Relaxed structures: Ti8GaC4

In Ti8GaC4, one Ti atom in 16 (site 2 of 2) was replaced by Sc, Mn or Ta. All runs used one cell of 26 atoms, in which the atoms and the lattice relaxed.

Ti8GaC4 (C2/m), relaxed in r2SCAN:
{"group": "C2/m", "cell": {"a": 14.923, "b": 3.111, "c": 10.552, "beta": 135.0}, "sites": [["C", "4i", 0.1546, 0, 0.8321], ["C", "4i", 0.1775, 0.5, 0.5229], ["Ga", "2a", 0, 0, 0], ["Ti", "4i", 0.0423, 0, 0.3847], ["Ti", "4i", 0.1471, 0.5, 0.96], ["Ti", "4i", 0.1575, 0.5, 0.6998], ["Ti", "4i", 0.1872, 0.5, 0.3343]]}

Ti8GaC4 (started in C2/m), relaxed in PBEsol (doubtful: it relaxed to a cell whose proportions differ from the given one's by over 8%):
{"group": "I4/m", "cell": {"a": 10.474, "c": 3.085}, "sites": [["C", "8h", 0.1546, 0.6776, 0], ["Ga", "2a", 0, 0, 0], ["Ti", "8h", 0.0423, 0.3419, 0], ["Ti", "8h", 0.1466, 0.8133, 0.5]]}

Ti8GaC4 (started in C2/m), relaxed in r2SCAN+rVV10:
{"group": "P-1", "cell": {"a": 3.105, "b": 7.602, "c": 7.602, "alpha": 87.61, "beta": 78.22, "gamma": 78.22}, "sites": [["C", "2i", 0.1546, 0.1677, 0.523], ["C", "2i", 0.3224, 0.523, 0.8323], ["Ga", "1a", 0, 0, 0], ["Ti", "2i", 0.0425, 0.6154, 0.3], ["Ti", "2i", 0.3134, 0.3333, 0.0399], ["Ti", "2i", 0.3422, 0.7, 0.6154], ["Ti", "2i", 0.3534, 0.9601, 0.3333]]}

Sc substituting for Ti (site 2 of 2) in Ti8GaC4 (C2/m), 1 in 16, relaxed in r2SCAN:
26
Lattice="0.0009 0.0005 6.2512 -5.2917 5.2875 -1.5631 -5.3178 -5.3138 -1.564" pbc="T T T"
Ti -5.792 -1.724 -1.571
Ti -8.638 -1.607 -1.559
Ga -5.231 -5.201 -1.501
C -6.932 1.83 -1.533
Ti -3.708 -3.293 -0.013
C -7.198 -1.694 0.001
Ti -3.698 -0.471 0.001
Ti -6.981 0.386 0
C -3.435 1.614 -0.001
Ti -6.852 3.276 0.001
Ga -5.226 -5.191 1.5
Ti -4.86 1.61 1.547
C -6.936 1.828 1.531
C -3.659 -1.879 1.565
Ti -5.767 -1.724 1.567
Ti -8.621 -1.593 1.557
Ti -2.009 1.53 1.567
Ti -3.72 -3.303 3.136
C -7.212 -1.666 3.122
Ti -3.701 -0.464 3.123
Ti -6.988 0.433 3.124
C -3.457 1.631 3.126
Sc -6.75 3.43 3.123
C -3.706 -1.869 4.685
Ti -4.858 1.616 4.704
Ti -2.003 1.559 4.684

Sc substituting for Ti (site 2 of 2) in Ti8GaC4 (C2/m), 1 in 16, relaxed in PBEsol (doubtful: it relaxed to a cell whose proportions differ from the given one's by over 8%):
26
Lattice="0.0009 0.0004 6.2005 -5.2484 5.2516 -1.5505 -5.2724 -5.2758 -1.5512" pbc="T T T"
Ti -5.742 -1.713 -1.557
Ga -5.187 -5.167 -1.492
Ti -8.571 -1.59 -1.547
C -6.876 1.82 -1.523
Ti -3.687 -3.273 -0.01
C -7.14 -1.679 0.001
Ti -3.654 -0.467 0.002
Ti -6.934 0.386 -0.001
C -3.402 1.601 -0.001
Ti -6.79 3.26 0.001
Ga -5.182 -5.158 1.49
Ti -8.556 -1.577 1.545
Ti -4.821 1.606 1.536
C -6.88 1.817 1.521
C -3.63 -1.867 1.553
Ti -5.72 -1.713 1.553
Ti -1.985 1.516 1.554
Ti -3.698 -3.283 3.109
C -7.152 -1.651 3.097
Ti -3.657 -0.46 3.097
Ti -6.94 0.431 3.1
C -3.422 1.617 3.101
Sc -6.689 3.406 3.097
C -3.67 -1.856 4.647
Ti -1.979 1.545 4.646
Ti -4.818 1.612 4.665

Sc substituting for Ti (site 2 of 2) in Ti8GaC4 (C2/m), 1 in 16, relaxed in r2SCAN+rVV10:
26
Lattice="0.0008 0.0005 6.2389 -5.2769 5.2753 -1.56 -5.3028 -5.3014 -1.5609" pbc="T T T"
Ti -5.776 -1.721 -1.568
Ti -8.62 -1.6 -1.556
Ga -5.217 -5.189 -1.499
C -6.913 1.827 -1.53
Ti -3.702 -3.29 -0.012
C -7.181 -1.69 0.001
Ti -3.685 -0.47 0.001
Ti -6.964 0.386 0
C -3.423 1.61 -0.001
Ti -6.827 3.274 0.001
Ga -5.212 -5.179 1.498
Ti -4.846 1.607 1.544
C -6.917 1.826 1.528
C -3.648 -1.876 1.562
Ti -5.752 -1.72 1.564
Ti -8.603 -1.585 1.555
Ti -1.997 1.523 1.564
Ti -3.714 -3.299 3.13
C -7.195 -1.662 3.116
Ti -3.688 -0.464 3.117
Ti -6.971 0.432 3.118
C -3.445 1.627 3.12
Sc -6.727 3.427 3.116
C -3.694 -1.866 4.676
Ti -4.844 1.612 4.695
Ti -1.991 1.552 4.675

Mn substituting for Ti (site 2 of 2) in Ti8GaC4 (C2/m), 1 in 16, relaxed in r2SCAN:
26
Lattice="-0.0017 0.0002 6.1732 -5.2454 5.2097 -1.5417 -5.2857 -5.25 -1.542" pbc="T T T"
C -6.901 1.857 -1.577
Ti -5.672 -1.641 -1.526
Ti -8.558 -1.527 -1.543
Ti -3.772 -3.333 0.008
C -7.127 -1.598 -0.001
Ti -3.524 -0.449 -0.006
Ti -6.887 0.474 -0.003
C -3.369 1.63 0.004
Ti -6.812 3.284 0.002
C -3.652 -1.888 1.544
Ti -5.698 -1.63 1.532
Ti -8.552 -1.534 1.545
Ti -1.934 1.546 1.54
Ti -4.803 1.7 1.546
C -6.903 1.847 1.582
Ga -5.368 5.067 1.639
Ti -3.765 -3.332 3.08
C -7.108 -1.628 3.091
Ti -3.526 -0.448 3.094
Ti -6.855 0.427 3.093
C -3.37 1.629 3.083
Mn -6.98 3.075 3.09
Ga -5.365 5.065 4.54
C -3.639 -1.906 4.632
Ti -1.947 1.544 4.635
Ti -4.799 1.708 4.627

Mn substituting for Ti (site 2 of 2) in Ti8GaC4 (C2/m), 1 in 16, relaxed in PBEsol (doubtful: it relaxed to a cell whose proportions differ from the given one's by over 8%):
26
Lattice="-0.0015 0.0005 6.1233 -5.2021 5.1903 -1.5292 -5.2312 -5.2196 -1.53" pbc="T T T"
C -6.841 1.853 -1.562
Ti -5.619 -1.62 -1.518
Ti -8.484 -1.515 -1.531
Ti -3.743 -3.312 0.006
C -7.061 -1.584 -0.002
Ti -3.478 -0.442 -0.006
Ti -6.839 0.476 -0.001
C -3.341 1.624 0.004
Ti -6.746 3.271 0.001
C -3.612 -1.87 1.53
Ti -5.645 -1.612 1.523
Ti -8.481 -1.522 1.533
Ti -1.909 1.543 1.527
Ti -4.759 1.698 1.538
C -6.842 1.847 1.566
Ga -5.324 5.047 1.62
Ti -3.738 -3.311 3.056
C -7.047 -1.612 3.067
Ti -3.479 -0.443 3.068
Ti -6.807 0.43 3.066
C -3.334 1.62 3.058
Mn -6.901 3.072 3.064
Ga -5.322 5.046 4.509
C -3.596 -1.887 4.595
Ti -1.921 1.536 4.598
Ti -4.756 1.702 4.586

Mn substituting for Ti (site 2 of 2) in Ti8GaC4 (C2/m), 1 in 16, relaxed in r2SCAN+rVV10:
26
Lattice="-0.0018 0.0003 6.1602 -5.234 5.1907 -1.5383 -5.2766 -5.2333 -1.5387" pbc="T T T"
C -6.888 1.852 -1.573
Ti -5.661 -1.642 -1.523
Ti -8.546 -1.515 -1.54
Ti -3.77 -3.334 0.008
C -7.114 -1.594 -0.001
Ti -3.52 -0.449 -0.006
Ti -6.867 0.472 -0.003
C -3.361 1.625 0.004
Ti -6.796 3.276 0.001
C -3.645 -1.886 1.54
Ti -5.688 -1.632 1.53
Ti -8.539 -1.522 1.543
Ti -1.926 1.537 1.537
Ti -4.792 1.701 1.543
C -6.888 1.842 1.579
Ga -5.359 5.047 1.636
Ti -3.762 -3.331 3.074
C -7.096 -1.624 3.085
Ti -3.521 -0.448 3.088
Ti -6.836 0.425 3.087
C -3.362 1.624 3.077
Mn -6.961 3.071 3.084
Ga -5.358 5.045 4.529
C -3.632 -1.904 4.622
Ti -1.941 1.532 4.626
Ti -4.789 1.707 4.617

Ta substituting for Ti (site 2 of 2) in Ti8GaC4 (C2/m), 1 in 16, relaxed in r2SCAN:
26
Lattice="0 -0.0002 6.2196 -5.2826 5.2987 -1.555 -5.2608 -5.2767 -1.5547" pbc="T T T"
Ti -5.71 -1.645 -1.551
Ti -8.566 -1.543 -1.557
C -6.912 1.884 -1.554
Ga -5.258 -5.271 -1.54
Ti -3.734 -3.304 0.005
C -7.148 -1.611 0.001
Ti -3.602 -0.431 0.006
Ti -6.943 0.469 -0.001
C -3.398 1.642 0
Ti -6.829 3.33 -0.001
Ga -5.259 -5.273 1.541
C -3.644 -1.872 1.555
Ti -5.717 -1.646 1.551
Ti -8.582 -1.55 1.557
Ti -1.971 1.57 1.554
Ti -4.824 1.667 1.56
C -6.913 1.883 1.554
Ti -3.73 -3.301 3.106
C -7.139 -1.624 3.109
Ti -3.6 -0.435 3.105
Ti -6.939 0.448 3.111
C -3.386 1.631 3.11
Ta -6.799 3.349 3.11
C -3.647 -1.876 4.665
Ti -1.97 1.55 4.666
Ti -4.824 1.665 4.659

Ta substituting for Ti (site 2 of 2) in Ti8GaC4 (C2/m), 1 in 16, relaxed in PBEsol (doubtful: it relaxed to a cell whose proportions differ from the given one's by over 8%):
26
Lattice="-0.0003 -0.0004 6.1713 -5.2508 5.25 -1.5429 -5.2359 -5.2348 -1.5422" pbc="T T T"
Ga -5.229 -5.225 -1.527
Ti -5.683 -1.652 -1.54
Ti -8.521 -1.527 -1.544
C -6.871 1.864 -1.54
Ti -3.713 -3.285 0.004
C -7.108 -1.607 0.001
Ti -3.593 -0.43 0.006
Ti -6.901 0.458 0
C -3.381 1.628 0
Ti -6.79 3.304 0
Ga -5.23 -5.226 1.528
C -3.626 -1.86 1.543
Ti -5.688 -1.653 1.541
Ti -8.536 -1.533 1.545
Ti -1.961 1.544 1.542
Ti -4.797 1.664 1.546
C -6.871 1.864 1.54
Ti -3.71 -3.282 3.082
C -7.102 -1.618 3.085
Ti -3.592 -0.434 3.081
Ti -6.897 0.441 3.086
C -3.372 1.619 3.086
Ta -6.758 3.327 3.086
C -3.631 -1.862 4.63
Ti -1.96 1.526 4.629
Ti -4.796 1.662 4.625

Ta substituting for Ti (site 2 of 2) in Ti8GaC4 (C2/m), 1 in 16, relaxed in r2SCAN+rVV10:
26
Lattice="0 -0.0003 6.2082 -5.2678 5.2847 -1.5523 -5.2466 -5.2633 -1.5518" pbc="T T T"
Ti -8.549 -1.535 -1.554
C -6.894 1.88 -1.551
Ga -5.243 -5.257 -1.536
Ti -5.696 -1.642 -1.548
Ti -3.729 -3.301 0.004
C -7.131 -1.608 0.001
Ti -3.589 -0.431 0.005
Ti -6.926 0.468 -0.001
C -3.387 1.638 -0.001
Ti -6.805 3.328 -0.001
Ga -5.243 -5.258 1.537
Ti -5.703 -1.643 1.548
C -3.633 -1.869 1.552
Ti -8.565 -1.542 1.554
Ti -1.959 1.561 1.551
Ti -4.81 1.663 1.557
C -6.894 1.88 1.551
Ti -3.724 -3.299 3.1
C -7.123 -1.619 3.103
Ti -3.588 -0.436 3.099
Ti -6.922 0.448 3.105
C -3.374 1.627 3.104
Ta -6.775 3.346 3.105
C -3.638 -1.874 4.657
Ti -1.958 1.542 4.657
Ti -4.81 1.661 4.651
